Relaxed structures from a DFT study of C on O's site in Nb2O5 (C2/c)

They can include metastable forms and reference structures, such as a clean host or a free molecule. Learned potentials proposed many of the starting structures, and made any amorphous part.

A periodic cell (CNb48O119, charge +5, atomic moments summing to 0.7 μB), relaxed in r2SCAN:
168
Lattice="-12.7944 0 -0.0595 -3.5454 7.3394 -10.813 -3.5454 -7.3394 -10.813" pbc="T T T"
O -17.436 -0.395 -21.002
O -7.447 0.413 -20.29
O -10.274 -0.347 -19.627
O -12.858 0.378 -19.128
O -15.655 -0.29 -18.769
O -11.763 -2.053 -18.252
O -18.193 0.335 -18.312
Nb -16.393 1.18 -17.652
Nb -9.962 -1.171 -17.57
Nb -6.413 -1.247 -17.64
O -8.158 -0.453 -17.598
O -14.633 2.001 -17.564
Nb -12.845 1.301 -17.503
O -17.358 -2.084 -16.943
O -10.991 0.378 -16.939
O -17.628 2.707 -16.894
O -7.095 -2.754 -16.444
O -13.51 -0.282 -16.447
O -16.383 0.269 -16.079
O -9.949 -2.143 -16.034
O -9.941 2.745 -16.041
O -12.462 -2.809 -15.572
O -6.094 -0.424 -15.597
O -12.448 2.084 -15.547
O -6.533 4.19 -15.383
O -8.784 0.582 -14.992
O -8.869 -4.402 -14.868
Nb -10.66 -3.714 -14.888
Nb -7.078 -3.706 -14.888
O -15.236 -2.01 -14.856
Nb -16.99 -1.332 -14.926
Nb -13.432 -1.275 -14.901
Nb -10.667 1.198 -14.902
O -15.223 2.855 -14.869
C -7.119 3.199 -14.866
Nb -16.922 3.571 -14.949
Nb -13.413 3.708 -14.898
Nb -6.986 0.804 -14.558
O -5.268 -2.818 -14.207
O -11.657 -0.361 -14.249
O -5.398 2.08 -14.231
O -11.684 4.541 -14.244
O -7.864 3.01 -13.908
O -14.222 -4.607 -13.757
O -14.182 0.297 -13.778
O -14.244 5.172 -13.778
O -7.768 -2.093 -13.739
O -17.085 -5.19 -13.359
O -17.172 -0.23 -13.441
O -10.625 2.168 -13.366
O -17.125 4.576 -13.446
O -10.655 -2.73 -13.347
O -13.168 -2.082 -12.865
O -13.134 2.818 -12.854
O -6.857 5.286 -12.862
O -6.814 -4.48 -12.795
O -6.88 0.37 -12.733
Nb -11.417 -6.088 -12.184
Nb -14.197 -3.629 -12.22
O -15.985 -2.885 -12.201
Nb -11.37 -1.206 -12.178
O -9.585 -0.468 -12.18
Nb -14.156 1.258 -12.24
O -15.964 2.014 -12.22
Nb -11.382 3.685 -12.176
O -9.56 4.425 -12.214
Nb -14.207 6.141 -12.223
Nb -4.99 6.167 -12.184
O -9.618 -5.322 -12.137
Nb -4.954 -3.625 -12.146
Nb -7.893 -1.384 -12.055
Nb -4.912 1.28 -12.107
Nb -7.838 -5.924 -12.023
Nb -7.798 3.916 -11.821
O -12.418 -4.532 -11.529
O -6 -2.085 -11.491
O -12.398 0.351 -11.542
O -6.032 2.808 -11.547
O -12.385 5.245 -11.545
O -14.928 -5.184 -11.069
O -14.95 -0.271 -11.131
O -8.525 2.156 -11.112
O -14.898 4.575 -11.081
O -8.58 -2.839 -11.003
O -8.537 7.065 -11.024
O -5.034 5.126 -10.669
O -11.393 -7.061 -10.643
O -4.991 -4.621 -10.615
O -11.363 -2.175 -10.632
O -4.947 0.285 -10.6
O -11.345 2.722 -10.64
O -13.9 -2.787 -10.172
O -13.862 2.052 -10.17
O -7.521 -5.259 -10.1
O -7.503 -0.376 -10.134
O -7.542 4.574 -10.068
Nb -14.903 -6.206 -9.564
Nb -14.945 -1.219 -9.585
Nb -5.649 -6.163 -9.455
Nb -12.138 -3.692 -9.489
O -10.279 0.455 -9.487
Nb -12.066 1.171 -9.486
Nb -8.505 1.202 -9.531
O -3.871 2.85 -9.451
Nb -14.869 3.597 -9.545
O -10.297 5.353 -9.476
Nb -12.078 6.041 -9.511
O -10.337 -4.454 -9.438
O -3.905 -1.995 -9.438
Nb -5.703 -1.277 -9.446
Nb -5.6 3.617 -9.426
Nb -8.583 6.267 -9.382
Nb -8.589 -3.739 -9.341
O -13.17 -5.241 -8.825
O -6.717 -2.819 -8.792
O -13.098 -0.389 -8.809
O -6.705 2.099 -8.849
O -13.11 4.515 -8.849
O -2.92 -4.639 -8.358
O -9.214 2.736 -8.363
O -2.863 5.135 -8.363
O -9.251 -2.142 -8.329
O -2.819 0.299 -8.329
O -5.693 -5.192 -7.913
O -12.122 -2.743 -7.93
O -5.696 -0.286 -7.92
O -12.071 2.144 -7.95
O -5.667 4.617 -7.915
O -14.637 -2.047 -7.562
O -8.21 0.382 -7.465
O -14.593 2.797 -7.462
O -8.23 -4.523 -7.407
Nb -2.73 -3.572 -6.939
Nb -6.385 -3.625 -6.773
Nb -12.775 -1.128 -6.835
Nb -9.178 -1.143 -6.782
Nb -6.4 1.292 -6.783
Nb -2.828 1.256 -6.774
O -4.609 1.982 -6.766
Nb -12.801 3.693 -6.79
Nb -9.228 3.713 -6.822
O -11.02 4.425 -6.806
O -4.56 -3.043 -6.692
O -11.02 -0.474 -6.724
O -13.807 0.362 -6.153
O -7.433 -2.073 -6.132
O -7.425 2.825 -6.132
O -9.957 -2.737 -5.652
O -9.95 2.17 -5.652
O -3.501 -0.328 -5.604
O -13.064 -2.256 -5.325
O -6.398 0.309 -5.239
O -12.798 2.73 -5.236
O -8.929 -0.354 -4.759
O -2.535 2.076 -4.701
O -5.355 -1.941 -4.061
Nb -7.125 -1.211 -4.081
O -11.739 0.452 -4.09
Nb -13.504 1.195 -4.099
Nb -9.951 1.213 -4.108
Nb -3.71 -0.93 -3.891
O -1.77 -0.39 -3.392
O -8.153 2.087 -3.424
O -4.376 0.497 -2.922
O -7.116 -0.264 -2.525
O -9.646 0.349 -2.048
O -12.454 -0.491 -1.4
O -2.477 0.351 -0.714

A periodic cell (CNb20O49, charge +2), relaxed in r2SCAN:
70
Lattice="6.3972 -7.3394 0.0298 -7.8231 -2.4465 5.3619 -4.9713 -7.3394 -5.4214" pbc="T T T"
Nb -3.559 -11.035 -4.157
Nb -0.694 -13.47 -4.056
O -5.302 -6.814 -4.019
Nb -3.456 -6.262 -4.013
O -1.777 -10.137 -3.469
O -1.724 -15.002 -3.381
O -4.293 -9.534 -2.955
O -0.669 -7.622 -2.609
O -0.713 -12.454 -2.54
O -7.073 -10.034 -2.546
O 3.236 -9.376 -2.06
O -3.136 -7.094 -2.071
O -3.292 -11.882 -2.039
O -4.445 -4.933 -1.999
O -6.056 -12.648 -1.36
Nb -1.586 -11.024 -1.379
O 0.115 -10.036 -1.373
Nb -4.268 -8.556 -1.415
Nb -7.809 -8.504 -1.361
O -6.026 -7.767 -1.387
Nb -1.302 -6.202 -1.408
Nb 2.21 -6.039 -1.378
O 0.398 -5.328 -1.406
Nb -4.304 -13.421 -1.283
Nb 1.904 -10.439 -1.186
O -8.846 -11.866 -0.755
O -2.461 -14.33 -0.68
O -2.514 -9.444 -0.679
O 3.98 -6.961 -0.69
C -4.07 -5.124 -0.663
O -2.656 -4.82 -0.599
O -5.01 -10.075 -0.252
O 1.426 -2.738 -0.279
O 1.455 -7.662 -0.236
O -5.005 -14.856 -0.038
O -7.845 -14.385 0.11
O -7.795 -9.552 0.145
O -1.317 -7.149 0.142
O -1.465 -2.231 0.099
O -1.415 -11.916 0.185
O -10.348 -10.137 0.591
O -3.878 -12.552 0.68
O -3.925 -7.722 0.663
O 2.442 -5.257 0.663
O -3.98 -2.746 0.697
O -6.661 -6.735 1.097
Nb -8.459 -11.151 1.242
Nb -4.869 -6.123 1.183
Nb -4.935 -10.996 1.311
Nb -2.093 -8.631 1.308
Nb -8.524 -6.138 1.321
O -0.372 -4.456 1.273
O -6.69 -11.874 1.417
O -0.316 -9.332 1.393
Nb 1.418 -8.46 1.414
Nb -2.11 -3.675 1.356
O -3.135 -10.161 1.992
O -9.621 -7.632 2.038
O -3.164 -5.214 1.981
O -5.642 -4.573 2.338
O -5.673 -9.486 2.453
O 0.668 -7.031 2.561
O -2.113 -7.594 2.829
O -8.453 -5.159 2.838
O -4.654 -6.957 3.242
O -4.625 -2.075 3.363
Nb -5.636 -3.653 3.908
Nb -2.788 -10.928 4.009
O -1.019 -10.221 4.048
Nb -2.84 -6.098 3.972

A periodic cell (CNb20O49, charge +4), relaxed in r2SCAN:
70
Lattice="6.3972 -7.3394 0.0298 -7.8231 -2.4465 5.3619 -4.9713 -7.3394 -5.4214" pbc="T T T"
Nb -3.644 -11.057 -4.187
Nb -0.723 -13.464 -4.089
O -5.343 -6.917 -4.104
Nb -3.582 -6.24 -4.012
O -1.73 -15.031 -3.413
O -1.643 -10.142 -3.417
O -4.181 -9.535 -2.924
O 2.134 -11.98 -2.817
O -0.7 -12.531 -2.515
O -7.046 -10.036 -2.511
O -0.667 -7.688 -2.504
O 3.187 -9.38 -2.065
O -3.261 -11.867 -2.016
O -3.207 -6.994 -2.046
Nb -1.678 -10.928 -1.7
O -6.026 -12.644 -1.356
Nb 2.455 -10.935 -1.364
Nb -4.277 -8.511 -1.402
Nb -7.794 -8.436 -1.44
O -6.008 -7.714 -1.434
Nb -1.333 -6.203 -1.384
O 0.376 -5.349 -1.358
Nb -4.315 -13.536 -1.314
Nb 2.138 -6.162 -1.324
O 0.451 -10.976 -0.803
O -2.409 -14.265 -0.708
O -8.833 -11.841 -0.713
O -2.374 -9.469 -0.673
O 3.95 -6.968 -0.695
O -2.511 -4.637 -0.687
O -4.948 -10.029 -0.26
O -4.961 -14.949 -0.156
O 1.409 -7.686 -0.222
O 1.39 -2.702 -0.248
C 0.192 -11.986 0.031
O -7.82 -14.382 0.133
O -1.466 -2.199 0.124
O -1.077 -12.04 0.18
O -7.76 -9.425 0.155
O -1.383 -7.09 0.197
O -3.806 -12.526 0.633
O -3.958 -7.607 0.605
O -10.323 -10.141 0.66
O 2.442 -5.242 0.688
O -3.951 -2.852 0.67
Nb -8.406 -10.942 1.18
O -6.697 -11.786 1.346
Nb -4.917 -10.999 1.279
Nb -2.098 -8.594 1.346
O -6.746 -6.916 1.293
O -0.396 -4.471 1.277
O -0.334 -9.33 1.402
Nb 1.448 -8.61 1.37
Nb -8.597 -6.223 1.357
Nb -2.161 -3.682 1.392
Nb -5.008 -6.258 1.508
O -3.152 -10.126 1.989
O -9.555 -7.72 2.013
O -3.209 -5.223 1.977
O -5.67 -9.494 2.446
O 0.717 -7.06 2.513
O -5.693 -4.578 2.502
O -8.514 -5.138 2.816
O -2.16 -7.582 2.869
O -4.714 -6.948 3.344
O -4.6 -2.054 3.368
Nb -2.76 -10.919 4.034
Nb -2.816 -6.052 4.025
Nb -5.644 -3.58 4.021
O -1.029 -10.16 4.079

A periodic cell (CNb48O119, charge +4), relaxed in r2SCAN:
168
Lattice="-12.7944 0 -0.0595 -3.5454 7.3394 -10.813 -3.5454 -7.3394 -10.813" pbc="T T T"
O -17.446 -0.364 -20.996
O -7.467 0.434 -20.276
O -10.272 -0.367 -19.634
O -12.796 0.264 -19.129
O -15.607 -0.33 -18.784
O -18.157 0.343 -18.298
O -11.754 -2.09 -18.249
Nb -16.291 1.126 -17.675
Nb -9.942 -1.214 -17.584
Nb -6.407 -1.216 -17.604
O -8.176 -0.439 -17.58
O -14.56 1.977 -17.593
Nb -12.843 1.097 -17.52
O -17.391 -2.073 -16.96
O -10.956 0.37 -16.924
O -17.425 2.713 -16.942
O -7.103 -2.714 -16.408
O -13.51 -0.34 -16.404
C -8.342 2.7 -16.194
O -16.322 0.257 -16.08
O -9.617 2.618 -16.063
O -9.961 -2.171 -16.035
O -6.104 -0.24 -15.575
O -12.348 2.115 -15.591
O -12.486 -2.838 -15.541
O -8.875 -4.448 -14.881
Nb -10.659 -3.732 -14.881
Nb -7.089 -3.738 -14.891
O -15.328 -2.033 -14.891
Nb -17.104 -1.262 -14.935
O -8.878 0.403 -14.897
Nb -10.751 1.082 -14.859
O -15.235 2.912 -14.936
Nb -17.015 3.659 -14.893
Nb -13.463 3.663 -14.918
Nb -13.55 -1.384 -14.835
Nb -7.162 1.097 -14.678
O -5.315 -2.791 -14.218
O -11.698 -0.417 -14.214
O -5.301 2.119 -14.226
O -11.647 4.528 -14.25
O -14.223 -4.646 -13.755
O -14.191 0.271 -13.778
O -14.182 5.175 -13.783
O -7.815 -2.165 -13.726
O -7.814 2.759 -13.699
O -17.058 -5.166 -13.387
O -17.123 -0.251 -13.41
O -10.637 2.15 -13.392
O -17.001 4.624 -13.367
O -10.677 -2.756 -13.336
O -13.204 -2.105 -12.868
O -6.848 0.405 -12.865
O -13.146 2.804 -12.908
O -6.792 -4.53 -12.841
O -6.746 5.268 -12.83
Nb -14.146 1.262 -12.251
O -15.95 2.041 -12.258
Nb -11.387 -6.076 -12.187
Nb -7.819 -6.079 -12.203
O -9.596 -5.348 -12.185
Nb -14.239 -3.686 -12.214
Nb -4.993 -3.641 -12.157
O -16.007 -2.91 -12.213
Nb -11.374 -1.229 -12.166
Nb -7.84 -1.244 -12.165
O -9.606 -0.467 -12.206
Nb -4.908 1.367 -12.236
Nb -11.353 3.711 -12.223
Nb -7.799 3.761 -12.162
O -9.585 4.466 -12.188
Nb -14.211 6.155 -12.228
Nb -4.975 6.175 -12.148
O -12.408 0.338 -11.561
O -12.427 -4.541 -11.542
O -6.016 -2.072 -11.525
O -5.98 2.825 -11.533
O -12.39 5.243 -11.545
O -8.599 -2.758 -11.086
O -14.958 -0.269 -11.126
O -14.909 4.607 -11.078
O -14.946 -5.167 -11.014
O -8.509 2.178 -11.039
O -8.514 7.055 -11.027
O -11.378 -7.075 -10.659
O -4.928 0.342 -10.669
O -11.358 2.71 -10.695
O -4.997 -4.611 -10.615
O -11.354 -2.181 -10.621
O -4.968 5.183 -10.623
O -13.903 -2.795 -10.172
O -7.495 -0.374 -10.161
O -13.883 2.075 -10.2
O -7.533 -5.237 -10.12
O -7.485 4.527 -10.14
Nb -8.666 -3.763 -9.569
Nb -14.92 -1.204 -9.576
Nb -5.618 -1.11 -9.573
Nb -12.067 6.019 -9.557
Nb -14.923 -6.202 -9.504
Nb -5.694 -6.186 -9.491
O -10.384 -4.5 -9.54
Nb -12.176 -3.704 -9.497
O -10.293 0.453 -9.509
Nb -12.072 1.198 -9.514
Nb -8.515 1.196 -9.51
O -3.898 2.891 -9.486
Nb -14.906 3.613 -9.546
Nb -5.673 3.619 -9.465
O -10.296 5.327 -9.494
Nb -8.501 6.07 -9.494
O -3.899 -1.983 -9.425
O -13.104 -0.368 -8.857
O -13.114 4.523 -8.865
O -13.147 -5.261 -8.82
O -6.627 -2.818 -8.849
O -6.7 2.077 -8.827
O -9.14 -2.226 -8.321
O -2.826 0.307 -8.34
O -9.23 2.713 -8.332
O -2.857 5.162 -8.328
O -2.859 -4.628 -8.212
O -12.111 -2.725 -7.96
O -12.082 2.17 -7.975
O -5.677 -5.21 -7.925
O -5.668 -0.294 -7.949
O -5.673 4.604 -7.925
O -14.614 -2.024 -7.522
O -8.174 0.335 -7.452
O -14.604 2.811 -7.487
O -8.254 -4.56 -7.442
Nb -6.659 -3.623 -7.145
Nb -2.531 -3.587 -6.763
Nb -9.194 -1.175 -6.795
Nb -12.734 -1.119 -6.827
O -10.953 -0.43 -6.823
Nb -6.397 1.272 -6.77
Nb -2.822 1.266 -6.781
O -4.606 1.98 -6.775
Nb -12.809 3.716 -6.809
Nb -9.233 3.698 -6.8
O -11.018 4.427 -6.791
O -4.543 -3.636 -6.218
O -13.802 0.363 -6.175
O -7.309 -2.16 -6.106
O -7.421 2.801 -6.118
O -9.895 -2.731 -5.664
O -3.523 -0.337 -5.65
O -9.936 2.148 -5.634
O -12.821 -2.193 -5.337
O -12.8 2.727 -5.278
O -6.376 0.265 -5.247
O -8.885 -0.397 -4.787
O -2.512 -2.859 -4.718
O -2.523 2.067 -4.733
O -5.279 -1.995 -4.052
Nb -7.061 -1.257 -4.061
Nb -3.504 -1.244 -4.069
O -11.718 0.441 -4.127
Nb -13.493 1.192 -4.108
Nb -9.921 1.152 -4.112
O -1.72 -0.367 -3.407
O -8.143 2.066 -3.428
O -4.253 0.289 -2.932
O -7.089 -0.277 -2.533
O -9.622 0.344 -2.061
O -12.431 -0.441 -1.419
O -2.462 0.379 -0.692

A periodic cell (CNb20O49, charge +4), relaxed in r2SCAN:
70
Lattice="6.3972 -7.3394 0.0298 -7.8231 -2.4465 5.3619 -4.9713 -7.3394 -5.4214" pbc="T T T"
Nb -0.72 -13.52 -4.051
Nb -3.562 -11.064 -4.095
O -5.344 -6.962 -4.122
Nb -3.613 -6.187 -4.064
O -1.765 -15.066 -3.42
O -1.656 -10.144 -3.39
O -4.212 -9.538 -2.929
O 2.12 -12.026 -2.789
O -7.059 -10.027 -2.56
O -0.676 -12.549 -2.518
O -0.686 -7.629 -2.48
O 3.182 -9.401 -2.085
O -3.161 -11.891 -2.034
O -3.202 -7.012 -2.041
Nb -1.397 -10.841 -1.598
Nb -4.198 -13.443 -1.426
Nb 2.264 -10.856 -1.386
Nb -7.809 -8.487 -1.417
Nb -4.273 -8.516 -1.411
O -6.031 -7.748 -1.448
O 0.326 -5.338 -1.367
O -5.959 -12.645 -1.305
O 0.392 -10.346 -1.254
Nb -1.441 -6.129 -1.318
Nb 2.064 -6.138 -1.262
O -2.435 -14.298 -0.701
O -8.805 -11.873 -0.719
O -2.409 -9.492 -0.662
O 3.957 -6.96 -0.71
O -2.64 -4.661 -0.622
O -4.989 -10.009 -0.253
O -4.926 -14.907 -0.153
O 1.426 -7.69 -0.205
O 1.447 -2.73 -0.196
O -0.982 -12.198 0.1
O -1.461 -2.178 0.081
O -7.762 -14.415 0.213
O -7.755 -9.434 0.171
O -1.384 -7.098 0.216
C -6.401 -5.606 0.406
O -3.876 -12.486 0.643
O -10.313 -10.135 0.649
O -3.945 -7.619 0.591
O 2.469 -5.266 0.672
O -4.005 -2.919 0.665
O -6.759 -6.668 1.109
O -6.746 -11.772 1.32
Nb -8.494 -10.917 1.263
Nb -5.034 -10.923 1.308
O -0.347 -4.47 1.291
Nb -2.056 -3.583 1.289
O -0.355 -9.38 1.403
Nb 1.433 -8.666 1.376
Nb -2.087 -8.608 1.354
Nb -8.824 -6.161 1.357
Nb -4.621 -6.161 1.62
O -3.163 -10.132 2.001
O -9.585 -7.721 2.042
O -3.034 -5.228 2.048
O -5.696 -9.447 2.464
O 0.684 -7.089 2.478
O -5.624 -4.569 2.463
O -8.501 -5.138 2.812
O -2.187 -7.588 2.881
O -4.714 -6.96 3.362
O -4.618 -2.087 3.367
Nb -2.767 -10.843 3.972
Nb -5.621 -3.643 4.038
O -1.013 -10.19 4.069
Nb -2.713 -6.055 4.148

A periodic cell (CNb48O119, charge +4), relaxed in r2SCAN:
168
Lattice="-12.7944 0 -0.0595 -3.5454 7.3394 -10.813 -3.5454 -7.3394 -10.813" pbc="T T T"
O -17.447 -0.342 -20.979
O -7.465 0.424 -20.284
O -10.294 -0.371 -19.634
O -12.826 0.27 -19.157
O -15.644 -0.285 -18.745
O -11.769 -2.088 -18.257
O -18.171 0.34 -18.285
Nb -9.988 -1.201 -17.577
Nb -6.434 -1.199 -17.597
O -8.209 -0.441 -17.601
Nb -16.362 1.212 -17.606
Nb -12.814 1.231 -17.628
O -14.599 1.984 -17.6
O -17.398 -2.06 -16.928
O -11.007 0.367 -16.921
O -17.557 2.709 -16.884
O -7.117 -2.703 -16.399
O -13.492 -0.266 -16.394
O -16.346 0.269 -16.051
O -9.534 2.462 -16.132
O -9.966 -2.144 -16.019
C -8.547 1.724 -15.784
O -6.119 -0.253 -15.59
O -12.442 2.164 -15.582
O -12.486 -2.814 -15.546
O -8.905 0.665 -15.092
Nb -16.98 3.798 -14.988
O -8.887 -4.435 -14.879
Nb -10.671 -3.719 -14.877
Nb -7.1 -3.724 -14.882
O -15.331 -2.029 -14.882
Nb -17.083 -1.278 -14.917
Nb -13.548 -1.327 -14.896
Nb -10.978 1.151 -14.863
O -15.264 2.93 -14.941
Nb -13.527 3.772 -14.859
Nb -6.764 1.205 -14.552
O -5.323 -2.779 -14.204
O -11.709 -0.428 -14.191
O -5.162 2.135 -14.154
O -11.667 4.548 -14.235
O -14.189 0.286 -13.767
O -14.219 -4.627 -13.737
O -7.828 -2.161 -13.706
O -7.771 2.782 -13.747
O -14.221 5.226 -13.743
O -17.065 -5.16 -13.382
O -17.137 -0.221 -13.392
O -10.645 2.168 -13.405
O -17.018 4.66 -13.4
O -10.672 -2.754 -13.321
O -13.2 -2.087 -12.852
O -13.139 2.824 -12.892
O -6.796 -4.522 -12.831
O -6.858 0.386 -12.836
O -6.759 5.264 -12.832
Nb -11.387 -6.057 -12.167
Nb -7.824 -6.068 -12.192
O -9.597 -5.334 -12.17
Nb -14.23 -3.649 -12.202
O -16.007 -2.9 -12.207
O -9.609 -0.471 -12.217
Nb -14.102 1.26 -12.23
O -15.89 2.071 -12.169
Nb -7.788 3.737 -12.169
Nb -11.362 3.765 -12.205
O -9.566 4.452 -12.194
Nb -14.226 6.218 -12.159
Nb -4.993 6.179 -12.152
Nb -4.991 -3.639 -12.142
Nb -11.379 -1.251 -12.147
Nb -7.87 -1.29 -12.116
Nb -4.809 1.334 -12.099
O -12.415 -4.523 -11.514
O -6.002 -2.065 -11.502
O -12.384 0.35 -11.548
O -5.957 2.794 -11.534
O -12.387 5.264 -11.532
O -14.946 -0.267 -11.121
O -8.497 2.164 -11.052
O -14.911 4.632 -11.058
O -14.941 -5.142 -10.994
O -8.557 -2.764 -10.995
O -8.524 7.052 -11.031
O -11.344 2.731 -10.691
O -11.381 -7.051 -10.637
O -4.993 -4.617 -10.61
O -11.341 -2.179 -10.593
O -4.885 0.32 -10.574
O -4.976 5.183 -10.629
O -13.888 -2.78 -10.157
O -13.865 2.087 -10.177
O -7.484 4.517 -10.155
O -7.515 -5.261 -10.121
O -7.475 -0.362 -10.143
Nb -14.92 -1.208 -9.574
Nb -14.948 -6.159 -9.474
Nb -5.699 -6.195 -9.475
O -10.346 -4.483 -9.473
Nb -8.598 -3.795 -9.454
Nb -12.15 -3.711 -9.467
Nb -5.642 -1.174 -9.514
O -10.28 0.461 -9.5
Nb -12.045 1.242 -9.511
Nb -8.502 1.202 -9.504
O -3.899 2.901 -9.477
Nb -14.902 3.627 -9.535
Nb -5.674 3.636 -9.454
O -10.312 5.339 -9.488
Nb -12.081 6.077 -9.491
Nb -8.517 6.059 -9.506
O -3.891 -1.986 -9.439
O -13.089 -0.347 -8.854
O -13.153 -5.238 -8.792
O -6.643 -2.833 -8.798
O -6.7 2.083 -8.817
O -13.122 4.547 -8.844
O -9.164 -2.197 -8.306
O -2.817 0.308 -8.327
O -9.23 2.72 -8.334
O -2.863 5.16 -8.312
O -2.88 -4.65 -8.189
O -12.067 2.191 -7.963
O -5.669 -5.209 -7.933
O -12.094 -2.709 -7.944
O -5.677 -0.296 -7.925
O -5.689 4.608 -7.915
O -14.598 -2.03 -7.531
O -14.602 2.821 -7.477
O -8.186 -4.563 -7.433
O -8.175 0.347 -7.445
Nb -6.369 -3.532 -7.018
Nb -12.716 -1.048 -6.895
Nb -2.704 -3.495 -6.784
Nb -9.171 -1.18 -6.784
O -10.95 -0.399 -6.813
Nb -6.401 1.29 -6.768
Nb -2.83 1.279 -6.777
O -4.613 1.995 -6.773
Nb -12.82 3.737 -6.792
Nb -9.249 3.702 -6.796
O -11.025 4.449 -6.779
O -4.596 -3.011 -6.657
O -13.8 0.387 -6.182
O -7.38 -2.175 -6.094
O -7.428 2.815 -6.112
O -9.959 -2.694 -5.639
O -3.522 -0.305 -5.628
O -9.947 2.165 -5.626
O -12.818 -2.126 -5.35
O -12.806 2.739 -5.269
O -6.388 0.274 -5.245
O -8.898 -0.37 -4.756
O -2.577 -2.884 -4.723
O -2.53 2.086 -4.728
O -5.317 -1.989 -4.058
Nb -7.088 -1.223 -4.052
Nb -3.549 -1.24 -4.066
O -11.73 0.457 -4.114
Nb -13.51 1.197 -4.102
Nb -9.94 1.178 -4.095
O -1.74 -0.363 -3.415
O -8.145 2.081 -3.416
O -4.27 0.289 -2.921
O -7.095 -0.266 -2.512
O -9.629 0.37 -2.035
O -12.446 -0.418 -1.406
O -2.467 0.375 -0.7

A periodic cell (CNb20O49, charge +6), relaxed in r2SCAN:
70
Lattice="6.3972 -7.3394 0.0298 -7.8231 -2.4465 5.3619 -4.9713 -7.3394 -5.4214" pbc="T T T"
Nb -0.685 -13.624 -4.349
Nb -3.389 -6.285 -4.195
Nb -3.437 -11.041 -4.117
O -5.279 -6.747 -4.045
O -1.719 -14.976 -3.421
O -1.653 -10.208 -3.426
O -4.159 -9.466 -2.949
O -6.946 -9.927 -2.562
O -0.795 -7.579 -2.586
O -0.368 -12.802 -2.205
O -3.058 -11.906 -2.07
O 3.145 -9.467 -2.068
O -3.311 -6.888 -2.11
O 0.425 -10.336 -1.503
Nb -1.424 -10.918 -1.352
Nb -7.925 -8.585 -1.43
Nb -4.126 -8.558 -1.393
O -5.994 -7.367 -1.393
C -5.983 -6.061 -1.436
Nb -1.5 -6.077 -1.38
O 0.293 -5.325 -1.423
Nb -4.225 -13.325 -1.296
O -5.983 -12.57 -1.348
Nb 2.003 -6.124 -1.325
Nb 2.22 -10.701 -1.002
O -8.814 -11.851 -0.783
O -2.41 -14.299 -0.697
O -2.423 -9.359 -0.729
O 4.016 -6.989 -0.693
O -2.598 -4.56 -0.676
O -5.164 -5.428 -0.65
O -5.061 -9.918 -0.273
O 1.471 -2.785 -0.284
O -4.945 -14.886 -0.206
O 1.43 -7.658 -0.241
O -7.81 -9.479 0.134
O -1.469 -2.217 0.107
O -7.802 -14.312 0.246
O -1.401 -11.899 0.175
O -1.426 -7.035 0.161
O -10.303 -10.21 0.519
O -3.893 -12.49 0.617
O -3.908 -7.655 0.65
O 2.494 -5.275 0.653
O -4.013 -2.767 0.728
Nb -8.516 -6.16 1.249
O -6.688 -11.758 1.3
Nb -8.457 -11.083 1.292
Nb -4.945 -10.942 1.267
O -0.351 -9.302 1.338
O -6.699 -6.826 1.257
Nb -2.119 -8.546 1.384
O -0.273 -4.418 1.383
Nb -2.012 -3.7 1.389
Nb 1.33 -8.398 1.462
Nb -4.89 -6.281 1.564
O -3.152 -10.114 1.991
O -9.734 -7.58 1.961
O -3.141 -5.197 1.99
O -5.657 -4.528 2.285
O -5.683 -9.479 2.466
O 0.664 -6.96 2.509
O -8.475 -5.179 2.811
O -2.127 -7.568 2.923
O -4.679 -6.968 3.346
O -4.633 -2.05 3.348
Nb -2.73 -11.04 3.943
Nb -5.652 -3.738 3.928
O -1.009 -10.245 4.073
Nb -2.743 -6.042 4.09
